Computed properties of TaPd2Al (P4/mmm)

This crystal was derived from NbPd2Al (P4/mmm) by replacing Nb by Ta.

Method
The geometry is from r2SCAN (our DFT code, 500 eV cutoff) under symmetry constraints. Values from the hybrid HSE06 (our DFT code), PBEsol (our DFT code) and the hybrid HISS+SOC (our DFT code) follow a separate relaxation.

Computing times, on virtual CPUs of a shared AMD EPYC server
Method | k-points | One run
r2SCAN (our DFT code) | 12×12×5 | 27 s on 1 CPU
r2SCAN (VASP) | 12×12×5 | not given
PBEsol (our DFT code) | 12×12×5 | 19 s on 1 CPU
MS0 (VASP) | 12×12×5 | not given
MS2 (GPAW) | 12×12×5 | not given
HSE06 (our DFT code) | 10×10×4 | 43 s on 2 CPUs
HISS+SOC (our DFT code) | 10×10×4 | 73 s on 8 CPUs
PBEsol+DMFT (w2dynamics) | 20×20×8 | not given
One run is the wall time to compute the 4-atom cell from scratch, at fixed geometry with those k-points, plus any analysis of its bands, orbitals and charges, which differs between methods. DMFT's k-points and times are for primitive cells, which can have fewer atoms, and one run covers its bands and all the iterations of its loop.

HSE06 tends to make a metal's bands too wide and its moments too large, so a GGA is often nearer to measurement. HISS+SOC tends to make a metal's bands too wide and its moments too large, so a GGA is often nearer to measurement. HISS is a doubly range-separated hybrid on PBE, with exact exchange only at middle range. The density of states is a broadened average over interpolated bands, and can be 20% or more from the value at the Fermi level itself. The k-mesh alone can make changes of about 3% in the density of states, so its trend here is hardly resolved.

Structure
The crystal is tetragonal (P4/mmm). Its primitive cell in JSON:
{"lattice_angstrom": [[-2.8867, -0.0016, 0.0], [0.0016, -2.8867, 0.0], [0.0, 0.0, 7.2291]], "species": ["Al", "Ta", "Pd", "Pd"], "fractional": [[0.5, 0.5, 0.5], [0.5, 0.5, 0.0], [0.0, 0.0, 0.2781], [0.0, 0.0, 0.7219]]}

Properties
Formation energy (eV/atom): r2SCAN gives −0.590, HSE06 gives −0.695, PBEsol gives −0.610
Volume per atom (Å³): r2SCAN gives 15.06, HSE06 gives 15.04, PBEsol gives 14.86, HISS+SOC gives 14.97
Bulk modulus (GPa): HSE06 gives 195, PBEsol gives 201
Density of states at E_F (states/eV per atom): r2SCAN gives 0.59, HSE06 gives 0.47, PBEsol gives 0.62, HISS+SOC gives 0.47
Shear modulus (GPa): HSE06 gives 76, PBEsol gives 78
Debye temperature from elasticity (K): HSE06 gives 346, PBEsol gives 351

It has no band gap in r2SCAN, and the states at the Fermi level are mainly Ta d and Pd d. It has none in HSE06 or HISS+SOC either. The force field EAM has no result, as it relaxes the parent to another structure. Dynamical mean-field theory (PBEsol+DMFT in w2dynamics; U = 5.1 eV and J = 0.7 eV on Pd d) describes the paramagnet at 600 K. Such results depend on U and J. The paramagnet is a Fermi liquid. It has a mass enhancement of 1.0 and no large unscreened d moment.

Stability
At 0 K, r2SCAN finds no imaginary vibration at the zone centre.